Relaxed structures from a DFT study of interstitial Ta in GaP (F-43m)

They can include metastable forms and reference structures, such as a clean host or a free molecule. Learned potentials proposed many of the starting structures, and made any amorphous part.

A periodic cell (Ga64P64Ta, charge -1), relaxed in r2SCAN:
129
Lattice="-10.904 0 10.904 0 10.904 10.904 -10.904 10.904 0" pbc="T T T"
Ga -0.003 0.002 0.001
Ga -2.725 0.002 2.723
Ga -5.452 2.726 2.724
Ga -2.729 5.449 2.727
Ga -8.178 10.901 2.727
P -4.091 4.088 4.09
P -6.817 6.814 4.087
P -9.543 9.539 4.087
P -12.265 12.267 4.087
Ga -8.18 8.178 5.45
Ga -2.725 2.725 5.451
Ga -5.454 5.452 5.452
Ga -2.723 8.178 5.454
Ga -10.904 10.901 5.452
Ga -5.453 10.905 5.45
P -6.816 4.086 6.814
P -9.543 6.814 6.814
P -4.089 6.814 6.815
P -12.268 9.535 6.801
P -6.816 9.539 6.814
P -14.996 12.271 6.805
P -9.54 12.262 6.806
P -12.273 14.994 6.808
Ga -8.178 5.452 8.176
Ga -10.91 8.179 8.174
Ga -5.452 8.178 8.178
Ga -13.618 10.915 8.152
Ga -8.18 10.905 8.177
Ga -2.729 10.902 8.177
Ga -16.356 13.626 8.178
Ga -10.925 13.608 8.155
Ga -13.628 16.356 8.18
Ga -16.269 8.282 8.268
Ga -8.287 16.256 8.283
P -9.54 4.088 9.539
P -12.267 6.804 9.531
P -6.815 6.814 9.541
P -9.542 9.537 9.54
P -4.088 9.539 9.541
P -17.729 12.272 9.538
P -12.272 12.26 9.542
P -6.809 12.262 9.536
P -14.995 14.992 9.539
P -12.271 17.726 9.541
P -14.943 9.586 9.591
P -9.596 14.93 9.595
Ga -8.179 2.725 10.905
Ga -10.904 5.449 10.9
Ga -13.615 8.15 10.919
Ga -8.177 8.178 10.906
Ga -16.382 10.916 10.916
Ga -10.903 10.899 10.901
Ga -5.453 10.902 10.901
Ga -13.634 13.63 10.9
Ga -8.157 13.608 10.924
Ga -16.354 16.356 10.906
Ga -10.921 16.374 10.919
Ga -13.629 19.077 10.904
P -12.269 4.089 12.265
P -15.001 6.804 12.268
P -9.535 6.803 12.263
P -17.732 9.536 12.267
P -12.267 9.535 12.267
P -6.804 9.535 12.264
P -20.447 12.267 12.27
P -14.992 12.26 12.262
P -9.543 12.259 12.271
P -4.089 12.268 12.262
P -17.726 14.994 12.261
P -12.267 14.986 12.266
P -6.811 14.995 12.271
P -14.992 17.725 12.262
P -9.543 17.726 12.269
P -12.268 20.445 12.267
Ga -10.902 2.731 13.632
Ga -10.92 8.149 13.614
Ga -16.36 8.179 13.625
Ga -13.633 10.898 13.631
Ga -8.153 10.915 13.617
Ga -16.379 13.608 13.608
Ga -10.901 13.63 13.632
Ga -19.068 16.357 13.647
Ga -13.614 16.373 13.613
Ga -8.182 16.357 13.626
Ga -16.348 19.076 13.643
Ga -10.905 19.076 13.629
P -9.591 9.585 14.943
P -14.938 14.929 14.937
P -12.27 6.803 15
P -14.994 9.537 14.993
P -17.728 12.262 14.994
P -12.263 12.259 14.991
P -6.806 12.271 14.995
P -20.446 14.995 14.992
P -9.541 14.992 14.993
P -17.703 17.725 14.964
P -12.266 17.726 14.991
P -14.989 20.455 14.985
Ga -16.253 16.257 16.242
Ga -8.266 8.279 16.266
Ga -13.648 19.079 16.346
Ga -10.916 10.915 16.381
Ga -19.08 13.644 16.358
Ga -13.61 13.607 16.377
Ga -8.179 13.627 16.355
Ga -21.789 16.358 16.371
Ga -10.908 16.357 16.352
Ga -16.358 21.795 16.358
P -12.268 9.535 17.73
P -14.997 12.262 17.725
P -9.539 12.271 17.728
P -17.724 14.973 17.711
P -12.264 14.995 17.723
P -20.47 17.727 17.733
Ta -17.722 17.726 17.717
P -14.974 17.733 17.697
P -17.72 20.48 17.719
Ga -16.366 13.647 19.072
Ga -10.907 13.631 19.081
Ga -13.655 16.363 19.061
Ga -21.793 19.076 19.088
Ga -19.081 21.795 19.081
P -12.272 12.268 20.445
P -14.999 14.997 20.439
P -20.453 20.455 20.449
P -17.739 17.733 20.468
Ga -13.638 13.638 21.8
Ga -16.374 16.362 21.786
Ga -19.092 19.08 21.792

A periodic cell (Ga64P64Ta, atomic moments summing to 0.6 μB), relaxed in r2SCAN:
129
Lattice="-10.904 0 10.904 0 10.904 10.904 -10.904 10.904 0" pbc="T T T"
Ga -0.004 0.007 0.003
Ga -2.717 0.006 2.717
Ga -5.447 2.729 2.72
Ga -2.727 5.445 2.726
Ga -5.455 8.179 2.724
Ga -8.178 10.905 2.728
P -4.088 4.086 4.089
P -6.816 6.814 4.087
P -9.541 9.539 4.084
P -12.26 12.269 4.085
Ga -5.436 0.009 5.437
Ga -2.719 2.727 5.448
Ga -5.45 5.452 5.45
Ga -8.178 8.18 5.449
Ga -10.896 10.906 5.446
Ga -8.175 2.724 5.45
Ga -2.725 8.179 5.454
P -6.812 4.087 6.812
P -9.538 6.812 6.81
P -4.087 6.813 6.816
P -12.263 9.533 6.798
P -6.813 9.541 6.813
P -14.987 12.273 6.807
P -9.526 12.271 6.801
P -12.269 14.994 6.811
Ga -13.617 10.907 8.149
Ga -8.187 0.005 8.187
Ga -10.905 2.727 8.178
Ga -5.45 2.724 8.176
Ga -8.176 5.45 8.175
Ga -10.9 8.18 8.17
Ga -5.449 8.179 8.177
Ga -16.269 8.294 8.247
Ga -8.174 10.908 8.174
Ga -2.729 10.906 8.178
Ga -10.933 13.59 8.15
Ga -13.627 16.357 8.18
Ga -10.893 19.078 8.197
Ga -8.355 16.273 8.351
P -9.537 4.086 9.537
P -12.257 6.807 9.53
P -6.81 6.812 9.538
P -9.535 9.54 9.536
P -4.084 9.539 9.54
P -12.276 12.249 9.54
P -17.724 12.272 9.54
P -6.8 12.273 9.524
P -14.991 14.99 9.537
P -12.268 17.72 9.545
P -14.94 9.571 9.588
P -9.616 14.884 9.616
Ga -13.632 2.732 10.898
Ga -8.179 2.726 10.905
Ga -10.9 5.445 10.899
Ga -13.606 8.143 10.922
Ga -8.17 8.179 10.9
Ga -16.382 10.906 10.909
Ga -10.898 10.896 10.898
Ga -5.445 10.906 10.895
Ga -13.634 13.625 10.895
Ga -8.149 13.591 10.932
Ga -16.35 16.356 10.902
Ga -10.923 16.363 10.922
Ga -13.626 19.079 10.903
Ga -8.2 19.078 10.89
P -12.265 4.089 12.265
P -14.999 6.807 12.27
P -9.531 6.807 12.257
P -17.732 9.531 12.263
P -12.263 9.534 12.264
P -6.798 9.533 12.263
P -14.988 12.246 12.251
P -9.539 12.248 12.276
P -20.444 12.268 12.27
P -4.086 12.269 12.26
P -17.72 14.994 12.26
P -12.263 14.974 12.263
P -6.81 14.995 12.268
P -14.984 17.72 12.26
P -9.545 17.72 12.267
P -12.264 20.445 12.264
Ga -10.899 2.731 13.631
Ga -10.922 8.143 13.608
Ga -13.629 10.894 13.629
Ga -8.149 10.906 13.617
Ga -16.377 13.591 13.593
Ga -10.895 13.625 13.632
Ga -19.073 16.355 13.635
Ga -13.603 16.364 13.602
Ga -8.18 16.357 13.626
Ga -16.33 19.08 13.635
Ga -10.903 19.078 13.626
P -9.587 9.57 14.942
P -14.909 14.887 14.909
P -12.272 6.806 14.998
P -14.993 9.54 14.992
P -12.251 12.246 14.988
P -17.725 12.272 15.001
P -6.806 12.273 14.988
P -20.443 15.002 14.99
P -9.537 14.989 14.99
P -17.664 17.692 14.963
P -12.26 17.72 14.984
P -14.982 20.459 14.982
Ga -16.178 16.277 16.178
Ga -8.254 8.287 16.275
Ga -10.902 16.356 16.349
Ga -13.635 19.081 16.33
Ga -16.355 10.907 16.354
Ga -10.91 10.905 16.381
Ga -13.592 13.591 16.375
Ga -19.067 13.675 16.365
Ga -21.798 16.355 16.362
P -12.266 9.531 17.731
P -15 12.271 17.724
P -9.54 12.273 17.724
P -12.259 14.994 17.719
P -17.72 15.076 17.718
Ta -17.715 17.732 17.718
P -14.961 17.692 17.661
P -17.717 20.523 17.714
P -20.466 17.692 17.766
Ga -16.363 13.676 19.062
Ga -13.635 16.355 19.072
P -12.271 12.27 20.443
P -14.99 15.003 20.442
P -20.452 20.459 20.45
P -17.774 17.691 20.462
Ga -16.363 16.357 21.795

A periodic cell (Ga64P64Ta, charge +2, atomic moments summing to 1.9 μB), relaxed in r2SCAN:
129
Lattice="-10.904 0 10.904 0 10.904 10.904 -10.904 10.904 0" pbc="T T T"
Ga -0.011 0.011 0.011
Ga -2.716 2.716 0.011
Ga -5.433 5.433 0.004
Ga -8.201 8.2 0.006
Ga -2.715 0.011 2.716
Ga -5.44 2.726 2.725
Ga -0.01 2.716 2.716
Ga -2.725 5.441 2.726
Ga -8.176 5.456 2.732
Ga -10.904 8.189 2.727
Ga -5.455 8.177 2.733
Ga -8.188 10.904 2.727
P -4.087 4.088 4.088
P -6.814 6.815 4.093
P -9.541 9.542 4.089
P -12.265 12.266 4.088
Ga -5.43 0.007 5.431
Ga -2.725 2.726 5.441
Ga -0.003 5.433 5.434
Ga -13.625 8.2 5.43
Ga -10.903 10.904 5.442
Ga -8.198 13.627 5.432
Ga -8.175 2.732 5.455
Ga -10.898 5.456 5.454
Ga -5.449 5.45 5.45
Ga -8.18 8.18 5.45
Ga -2.732 8.177 5.455
Ga -5.455 10.899 5.455
P -6.815 4.092 6.815
P -9.537 6.815 6.816
P -4.091 6.815 6.815
P -12.262 9.537 6.812
P -6.815 9.538 6.815
P -14.996 12.273 6.812
P -9.536 12.262 6.811
P -12.272 14.998 6.811
Ga -13.599 10.936 8.148
Ga -10.934 13.601 8.146
Ga -8.199 0.008 8.2
Ga -10.905 2.726 8.19
Ga -5.454 2.733 8.176
Ga -13.627 5.433 8.196
Ga -8.18 5.45 8.18
Ga -2.731 5.455 8.176
Ga -10.897 8.177 8.175
Ga -5.45 8.18 8.18
Ga -0.005 8.2 8.201
Ga -8.176 10.899 8.176
Ga -2.726 10.904 8.189
Ga -5.431 13.628 8.199
Ga -16.214 8.328 8.321
Ga -8.323 16.217 8.323
P -9.542 4.088 9.543
P -12.261 6.812 9.536
P -6.815 6.815 9.538
P -9.541 9.541 9.541
P -4.088 9.542 9.542
P -17.722 12.273 9.538
P -12.266 12.269 9.547
P -6.811 12.262 9.537
P -14.994 14.995 9.54
P -12.271 17.723 9.537
P -14.904 9.627 9.63
P -9.625 14.906 9.626
Ga -8.189 2.726 10.905
Ga -10.904 5.441 10.904
Ga -5.454 5.456 10.899
Ga -13.599 8.145 10.935
Ga -8.175 8.177 10.898
Ga -2.725 8.189 10.904
Ga -16.386 10.936 10.935
Ga -10.899 10.901 10.899
Ga -5.441 10.904 10.903
Ga -13.636 13.638 10.899
Ga -8.145 13.601 10.934
Ga -10.934 16.387 10.934
P -12.266 4.087 12.267
P -14.998 6.812 12.273
P -9.536 6.812 12.261
P -17.722 9.537 12.272
P -12.267 9.547 12.267
P -6.811 9.537 12.262
P -20.446 12.266 12.268
P -14.987 12.268 12.268
P -9.546 12.269 12.267
P -4.086 12.266 12.267
P -17.722 14.997 12.262
P -12.267 14.988 12.267
P -6.811 14.998 12.274
P -14.996 17.724 12.262
P -9.537 17.723 12.272
P -12.266 20.446 12.268
Ga -8.197 5.433 13.626
Ga -10.935 8.146 13.599
Ga -5.429 8.2 13.624
Ga -13.635 10.901 13.636
Ga -8.147 10.936 13.599
Ga -16.387 13.601 13.6
Ga -10.899 13.638 13.636
Ga -13.6 16.386 13.6
P -9.629 9.627 14.904
P -14.907 14.906 14.908
P -12.272 6.811 14.998
P -14.993 9.541 14.994
P -17.723 12.262 14.998
P -12.267 12.269 14.988
P -6.811 12.273 14.996
P -20.454 14.985 14.983
P -9.539 14.994 14.995
P -17.715 17.721 14.994
P -12.262 17.723 14.996
P -14.983 20.456 14.983
Ga -8.32 8.328 16.213
Ga -16.212 16.217 16.21
Ga -10.935 10.936 16.387
Ga -13.6 13.601 16.388
P -12.271 9.537 17.723
P -14.997 12.262 17.723
P -9.537 12.273 17.723
P -17.719 14.995 17.719
P -12.261 14.998 17.723
P -20.442 17.721 17.723
Ta -17.719 17.723 17.719
P -14.995 17.721 17.716
P -17.718 20.446 17.72
P -12.268 12.267 20.447
P -17.722 17.721 20.445
P -14.983 14.984 20.455
P -20.454 20.457 20.456

A periodic cell (Ga64P64Ta, charge +4, atomic moments summing to 0.6 μB), relaxed in r2SCAN:
129
Lattice="-10.904 0 10.904 0 10.904 10.904 -10.904 10.904 0" pbc="T T T"
Ga -2.735 2.739 0.018
Ga -0.138 0.143 0.13
Ga -5.361 5.381 0.095
Ga -8.196 8.21 0.221
Ga -2.726 0.02 2.727
Ga -5.435 2.737 2.719
Ga -0.017 2.735 2.732
Ga -2.728 5.44 2.725
Ga -8.162 5.445 2.763
Ga -10.905 8.187 2.763
Ga -5.437 8.171 2.765
Ga -8.183 10.915 2.764
P -4.092 4.095 4.095
P -6.814 6.821 4.101
P -9.537 9.543 4.101
P -12.263 12.265 4.094
Ga -5.326 0.141 5.315
Ga -0.109 5.37 5.343
Ga -2.722 2.734 5.437
Ga -8.169 2.769 5.448
Ga -2.762 8.174 5.444
Ga -8.186 13.602 5.448
Ga -10.897 5.465 5.46
Ga -5.454 5.459 5.456
Ga -13.595 8.187 5.452
Ga -8.177 8.181 5.465
Ga -10.901 10.904 5.457
Ga -5.463 10.902 5.462
P -6.817 4.104 6.819
P -9.539 6.821 6.817
P -4.098 6.822 6.817
P -12.257 9.542 6.821
P -6.817 9.544 6.818
P -14.98 12.283 6.842
P -9.539 12.261 6.817
P -12.271 14.99 6.837
Ga -8.183 0.199 8.176
Ga -10.91 2.769 8.188
Ga -5.447 2.766 8.17
Ga -13.595 5.445 8.194
Ga -8.178 5.47 8.178
Ga -2.759 5.45 8.166
Ga -16.136 8.207 8.163
Ga -10.892 8.181 8.179
Ga -5.465 8.182 8.177
Ga -0.204 8.208 8.188
Ga -13.595 10.913 8.175
Ga -8.178 10.898 8.179
Ga -2.763 10.916 8.186
Ga -10.909 13.602 8.171
Ga -5.441 13.6 8.192
Ga -8.182 16.131 8.175
P -9.538 4.105 9.54
P -12.256 6.822 9.542
P -6.817 6.821 9.54
P -9.539 9.544 9.539
P -4.099 9.542 9.538
P -6.816 12.259 9.541
P -14.992 14.998 9.55
P -14.952 9.575 9.581
P -17.693 12.302 9.569
P -12.267 12.273 9.551
P -9.569 14.95 9.577
P -12.299 17.697 9.565
Ga -8.187 2.767 10.911
Ga -10.901 5.459 10.902
Ga -5.46 5.464 10.896
Ga -13.592 8.171 10.919
Ga -8.179 8.182 10.891
Ga -2.762 8.189 10.907
Ga -16.341 10.924 10.921
Ga -10.895 10.902 10.894
Ga -5.455 10.904 10.902
Ga -13.629 13.637 10.903
Ga -8.165 13.599 10.916
Ga -10.913 16.349 10.915
P -12.262 4.095 12.265
P -14.977 6.84 12.284
P -9.54 6.822 12.258
P -6.819 9.542 12.257
P -17.681 9.575 12.31
P -12.265 9.561 12.267
P -20.419 12.284 12.283
P -14.987 12.282 12.274
P -9.552 12.271 12.267
P -4.092 12.265 12.265
P -17.711 14.999 12.268
P -12.271 14.996 12.271
P -6.832 14.991 12.274
P -14.994 17.714 12.267
P -9.564 17.69 12.308
P -12.278 20.419 12.28
Ga -8.191 5.45 13.598
Ga -10.914 8.174 13.594
Ga -5.45 8.189 13.594
Ga -13.631 10.912 13.63
Ga -8.171 10.916 13.593
Ga -16.357 13.637 13.632
Ga -10.903 13.637 13.629
Ga -13.63 16.362 13.63
P -12.286 6.845 14.975
P -14.993 9.56 14.996
P -9.574 9.578 14.957
P -17.709 12.274 14.995
P -12.275 12.283 14.986
P -6.843 12.29 14.974
P -20.424 14.99 14.989
P -14.989 14.996 14.989
P -9.551 14.998 14.995
P -17.696 17.696 14.961
P -12.267 17.715 14.994
P -14.982 20.419 14.983
Ga -8.17 8.207 16.151
Ga -10.92 10.928 16.341
Ga -16.345 16.349 16.348
Ga -13.632 13.637 16.357
P -12.303 9.578 17.687
P -14.994 12.271 17.709
P -9.57 12.305 17.691
P -17.684 14.95 17.692
P -12.267 14.999 17.71
P -20.44 17.662 17.725
P -14.953 17.689 17.697
P -17.672 20.445 17.706
Ta -19.084 19.077 19.081
P -12.287 12.291 20.418
P -14.989 14.992 20.43
P -17.716 17.693 20.447
P -20.461 20.446 20.493

A periodic cell (Ga27P27Ta, charge +4, net moment 1 μB), relaxed in HSE06:
55
Lattice="-8.178 0 8.178 0 8.178 8.178 -8.178 8.178 0" pbc="T T T"
Ga -0.117 0.125 0.111
Ga -2.65 2.669 0.084
Ga -5.468 5.475 0.215
Ga -2.622 0.124 2.614
Ga -0.093 2.662 2.635
Ga -5.441 2.743 2.756
Ga -2.748 5.437 2.754
Ga -8.154 5.454 2.755
Ga -5.464 8.151 2.75
P -4.098 4.094 4.101
P -6.806 6.801 4.101
P -9.532 9.545 4.135
Ga -2.752 2.744 5.443
Ga -10.694 5.471 5.442
Ga -8.159 8.149 5.444
Ga -5.457 0.188 5.453
Ga -8.156 2.744 5.467
Ga -5.454 5.447 5.456
Ga -0.204 5.474 5.462
Ga -2.747 8.152 5.467
Ga -5.454 10.681 5.454
P -6.809 4.092 6.811
P -4.099 6.801 6.808
P -6.844 9.5 6.847
P -12.241 9.556 6.846
P -9.567 12.236 6.839
P -9.517 6.844 6.857
Ga -5.465 2.745 8.156
Ga -8.156 5.437 8.158
Ga -2.753 5.455 8.154
Ga -10.894 8.192 8.193
Ga -5.44 8.15 8.16
Ga -8.18 10.901 8.18
P -9.545 4.136 9.541
P -6.854 6.848 9.519
P -4.134 9.55 9.532
P -9.544 9.56 9.54
P -12.247 12.237 9.52
P -9.543 14.941 9.544
P -12.23 6.843 9.572
P -14.951 9.545 9.554
P -6.839 12.232 9.572
Ga -5.448 5.474 10.702
Ga -8.195 8.196 10.89
Ga -10.905 10.899 10.904
P -9.565 6.849 12.233
P -12.239 9.501 12.242
P -6.849 9.556 12.24
P -9.515 12.232 12.245
P -12.218 14.974 12.248
P -14.98 12.207 12.286
Ta -13.631 13.625 13.632
P -9.554 9.55 14.953
P -12.276 12.228 14.983
P -15.02 14.975 15.043

A periodic cell (Ga27P27Ta, charge +2, net moment 3 μB), relaxed in HSE06:
55
Lattice="-8.178 0 8.178 0 8.178 8.178 -8.178 8.178 0" pbc="T T T"
Ga -2.742 5.433 2.722
Ga -5.479 8.162 2.701
Ga -8.183 10.871 2.705
P -4.099 4.075 4.081
P -6.821 6.788 4.073
P -9.561 9.533 4.075
Ga -2.742 2.718 5.437
Ga -5.459 5.433 5.437
Ga -8.189 8.163 5.383
Ga -2.721 8.164 5.459
Ga -8.184 13.629 5.465
Ga -10.775 5.588 5.585
Ga -5.609 10.749 5.587
P -6.816 4.062 6.796
P -4.091 6.787 6.799
P -12.283 9.533 6.796
P -9.559 12.254 6.798
P -9.467 6.875 6.891
P -6.9 9.443 6.884
Ga -8.188 5.365 8.17
Ga -10.976 8.163 8.169
Ga -5.399 8.162 8.169
Ga -0.011 8.163 8.169
Ga -13.654 10.87 8.173
Ga -8.189 10.942 8.169
Ga -2.725 10.87 8.166
Ga -10.893 13.629 8.172
Ga -5.484 13.628 8.168
P -6.91 6.879 9.447
P -9.561 4.062 9.543
P -12.285 6.788 9.539
P -9.475 9.442 9.458
P -15.006 9.519 9.529
P -4.096 9.533 9.545
P -12.271 12.251 9.545
P -6.819 12.253 9.54
P -9.546 14.982 9.529
Ga -10.773 10.749 10.748
Ga -5.604 5.589 10.752
Ga -2.719 8.16 10.878
Ga -5.457 10.897 10.902
Ga -8.192 13.627 10.874
Ga -8.189 8.162 10.959
P -9.558 6.787 12.267
P -12.279 9.534 12.257
P -6.815 9.533 12.263
P -14.988 12.251 12.266
Ta -12.279 12.257 12.258
P -9.567 12.251 12.252
P -12.277 14.966 12.259
Ga -5.48 8.16 13.638
Ga -8.195 10.87 13.632
P -9.549 9.521 14.988
P -12.284 12.251 14.973
P -15.007 14.982 14.991

A periodic cell (Ga27P27Ta, charge +1, net moment 2 μB), relaxed in HSE06:
55
Lattice="-8.178 0 8.178 0 8.178 8.178 -8.178 8.178 0" pbc="T T T"
Ga -2.74 5.436 2.716
Ga -5.464 8.183 2.719
Ga -8.18 10.873 2.718
P -4.1 4.076 4.081
P -6.822 6.789 4.068
P -9.554 9.535 4.081
Ga -2.738 2.719 5.443
Ga -5.464 5.436 5.441
Ga -8.193 8.153 5.395
Ga -10.817 5.629 5.533
Ga -8.185 13.623 5.462
Ga -5.641 10.764 5.573
P -6.818 4.051 6.793
P -4.084 6.787 6.797
P -12.281 9.535 6.803
P -9.553 12.253 6.806
P -9.474 6.844 6.885
P -6.888 9.424 6.89
Ga -2.741 10.881 8.144
Ga -5.471 13.615 8.146
Ga -8.18 5.358 8.179
Ga -5.4 8.141 8.186
Ga -10.966 8.153 8.164
Ga -0.01 8.165 8.171
Ga -13.64 10.876 8.182
Ga -8.186 10.923 8.17
Ga -10.895 13.621 8.178
P -9.565 4.05 9.541
P -12.292 6.79 9.536
P -6.872 6.83 9.483
P -9.466 9.421 9.465
P -15.005 9.523 9.532
P -4.093 9.541 9.537
P -12.235 12.224 9.522
P -6.824 12.261 9.534
P -9.548 14.985 9.531
Ga -10.777 10.757 10.722
Ga -5.545 5.582 10.827
Ga -2.713 8.181 10.879
Ga -5.463 10.9 10.895
Ga -8.211 13.614 10.89
Ga -8.172 8.14 10.954
P -9.595 12.231 12.241
Ta -12.288 12.278 12.249
P -9.562 6.788 12.271
P -6.823 9.54 12.263
P -12.274 9.574 12.258
P -15.027 12.227 12.297
P -12.262 15.051 12.272
Ga -10.915 8.182 13.619
Ga -5.481 8.18 13.641
Ga -8.213 10.88 13.614
P -12.294 12.233 14.941
P -9.551 9.521 14.983
P -15.007 14.986 14.987

A periodic cell (Ga27P27Ta, net moment 1 μB), relaxed in HSE06:
55
Lattice="-8.178 0 8.178 0 8.178 8.178 -8.178 8.178 0" pbc="T T T"
Ga -2.74 5.445 2.717
Ga -8.169 10.893 2.739
P -4.1 4.074 4.081
P -6.816 6.793 4.053
P -9.554 9.532 4.076
Ga -2.733 2.715 5.447
Ga -5.461 5.445 5.441
Ga -8.207 8.128 5.388
Ga -10.832 5.551 5.511
Ga -8.175 13.61 5.476
Ga -5.646 10.8 5.62
P -6.811 4.052 6.795
P -4.07 6.79 6.797
P -12.285 9.533 6.803
P -9.543 12.243 6.815
P -9.507 6.808 6.853
P -6.895 9.394 6.877
Ga -2.76 10.9 8.148
Ga -8.186 5.365 8.172
Ga -10.974 8.13 8.152
Ga -5.403 8.13 8.188
Ga -13.62 10.894 8.19
Ga -8.19 10.885 8.172
Ga -10.879 13.611 8.183
Ga -5.496 13.611 8.154
P -9.563 4.052 9.547
P -12.309 6.793 9.543
P -6.867 6.811 9.492
P -9.487 9.396 9.468
P -15.001 9.545 9.536
P -4.09 9.533 9.538
P -12.214 12.237 9.52
P -6.833 12.247 9.524
P -9.539 15.002 9.523
Ga -10.737 10.808 10.719
Ga -5.541 5.542 10.824
Ga -13.629 8.213 10.911
Ga -2.724 8.166 10.889
Ga -5.466 10.893 10.891
Ga -8.2 13.613 10.863
Ga -8.171 8.131 10.954
P -9.537 12.237 12.191
P -9.561 6.789 12.286
P -6.82 9.532 12.266
P -12.281 9.62 12.261
P -15.015 12.234 12.321
Ta -12.277 12.284 12.259
P -12.279 15.046 12.256
Ga -10.929 8.211 13.604
Ga -5.471 8.165 13.63
Ga -8.206 10.897 13.599
P -9.559 9.55 14.976
P -12.35 12.233 14.988
P -15.014 15.001 14.995
Ga -8.192 8.195 16.344

A periodic cell (Ga27P27Ta, charge +4, net moment 1 μB), relaxed in DD-RSH-CAM:
55
Lattice="-8.178 0 8.178 0 8.178 8.178 -8.178 8.178 0" pbc="T T T"
Ga -0.115 0.122 0.109
Ga -2.652 2.671 0.082
Ga -5.466 5.475 0.217
Ga -2.624 0.121 2.615
Ga -0.091 2.663 2.637
Ga -5.441 2.743 2.756
Ga -2.748 5.436 2.755
Ga -8.153 5.452 2.756
Ga -5.463 8.149 2.751
P -4.098 4.094 4.102
P -6.806 6.801 4.102
P -9.532 9.545 4.137
Ga -2.753 2.744 5.444
Ga -10.693 5.471 5.445
Ga -8.158 8.148 5.445
Ga -5.458 0.188 5.452
Ga -8.155 2.744 5.467
Ga -5.454 5.447 5.455
Ga -0.205 5.475 5.459
Ga -2.748 8.15 5.467
Ga -5.454 10.68 5.454
P -6.808 4.092 6.81
P -4.099 6.801 6.807
P -6.845 9.5 6.849
P -12.24 9.556 6.847
P -9.566 12.236 6.839
P -9.516 6.847 6.86
Ga -5.465 2.745 8.156
Ga -8.155 5.436 8.158
Ga -2.754 5.453 8.153
Ga -5.44 8.149 8.159
Ga -10.894 8.193 8.194
Ga -8.18 10.9 8.18
P -9.545 4.138 9.541
P -6.857 6.851 9.517
P -4.136 9.55 9.532
P -9.544 9.562 9.54
P -12.247 12.236 9.521
P -9.543 14.937 9.544
P -12.227 6.846 9.573
P -14.949 9.545 9.554
P -6.839 12.231 9.572
Ga -5.451 5.475 10.701
Ga -8.197 8.197 10.889
Ga -10.905 10.899 10.904
P -9.566 6.851 12.23
P -12.237 9.501 12.24
P -6.85 9.557 12.239
P -9.515 12.23 12.245
P -12.218 14.974 12.248
P -14.98 12.208 12.286
Ta -13.631 13.626 13.632
P -9.555 9.55 14.951
P -12.276 12.231 14.984
P -15.02 14.975 15.044

A periodic cell (Ga27P27Ta, charge +2, net moment 3 μB), relaxed in DD-RSH-CAM:
55
Lattice="-8.178 0 8.178 0 8.178 8.178 -8.178 8.178 0" pbc="T T T"
Ga -2.741 5.434 2.722
Ga -5.48 8.163 2.701
Ga -8.182 10.87 2.707
P -4.1 4.077 4.08
P -6.819 6.788 4.074
P -9.561 9.534 4.078
Ga -2.743 2.719 5.437
Ga -5.459 5.434 5.439
Ga -8.189 8.161 5.382
Ga -2.721 8.164 5.459
Ga -8.185 13.629 5.465
Ga -10.773 5.589 5.587
Ga -5.608 10.749 5.587
P -6.815 4.062 6.795
P -4.093 6.788 6.799
P -12.28 9.534 6.795
P -9.558 12.252 6.799
P -9.466 6.876 6.893
P -6.899 9.442 6.882
Ga -8.189 5.36 8.169
Ga -10.978 8.161 8.169
Ga -5.398 8.162 8.169
Ga -0.011 8.163 8.169
Ga -13.653 10.869 8.173
Ga -8.189 10.94 8.169
Ga -2.725 10.87 8.165
Ga -10.893 13.629 8.171
Ga -5.485 13.629 8.168
P -6.913 6.879 9.444
P -9.561 4.062 9.544
P -12.284 6.788 9.54
P -9.477 9.442 9.459
P -15.007 9.52 9.528
P -4.095 9.533 9.544
P -12.271 12.252 9.546
P -6.819 12.252 9.54
P -9.546 14.983 9.527
Ga -10.774 10.748 10.749
Ga -5.606 5.59 10.751
Ga -5.458 10.896 10.901
Ga -8.192 13.629 10.874
Ga -10.896 16.337 10.879
Ga -8.189 8.162 10.959
P -9.558 6.788 12.266
P -12.279 9.537 12.257
P -6.815 9.533 12.263
P -14.987 12.252 12.266
Ta -12.279 12.258 12.257
P -9.569 12.253 12.25
P -12.277 14.964 12.259
Ga -5.48 8.159 13.64
Ga -8.196 10.871 13.632
P -9.548 9.52 14.989
P -12.285 12.253 14.97
P -15.009 14.983 14.991

A periodic cell (Ga27P27Ta, charge +1, net moment 2 μB), relaxed in DD-RSH-CAM:
55
Lattice="-8.178 0 8.178 0 8.178 8.178 -8.178 8.178 0" pbc="T T T"
Ga -2.74 5.436 2.715
Ga -5.464 8.183 2.719
Ga -8.182 10.873 2.719
P -4.1 4.078 4.08
P -6.822 6.789 4.068
P -9.556 9.533 4.083
Ga -2.738 2.719 5.442
Ga -5.464 5.437 5.442
Ga -8.191 8.153 5.395
Ga -10.808 5.627 5.544
Ga -8.187 13.623 5.464
Ga -5.643 10.766 5.57
P -6.819 4.051 6.791
P -4.084 6.788 6.796
P -12.278 9.534 6.802
P -9.552 12.25 6.808
P -9.468 6.847 6.892
P -6.884 9.424 6.89
Ga -2.742 10.881 8.141
Ga -5.473 13.616 8.145
Ga -8.178 5.354 8.181
Ga -5.397 8.141 8.186
Ga -10.967 8.152 8.166
Ga -0.008 8.165 8.172
Ga -13.64 10.876 8.181
Ga -8.184 10.921 8.171
Ga -10.893 13.621 8.176
P -9.567 4.051 9.54
P -12.292 6.789 9.537
P -6.874 6.831 9.482
P -9.465 9.421 9.467
P -15.005 9.525 9.532
P -4.093 9.541 9.537
P -12.236 12.229 9.522
P -6.824 12.261 9.535
P -9.548 14.987 9.528
Ga -10.779 10.758 10.719
Ga -5.551 5.574 10.822
Ga -2.715 8.176 10.88
Ga -5.463 10.9 10.895
Ga -8.213 13.615 10.888
Ga -8.171 8.14 10.957
P -9.603 12.237 12.243
Ta -12.29 12.276 12.247
P -9.563 6.79 12.271
P -6.822 9.541 12.262
P -12.275 9.579 12.257
P -15.026 12.232 12.296
P -12.259 15.035 12.275
Ga -10.915 8.184 13.619
Ga -5.48 8.176 13.639
Ga -8.218 10.88 13.614
P -12.291 12.24 14.934
P -9.55 9.519 14.986
P -15.01 14.988 14.986
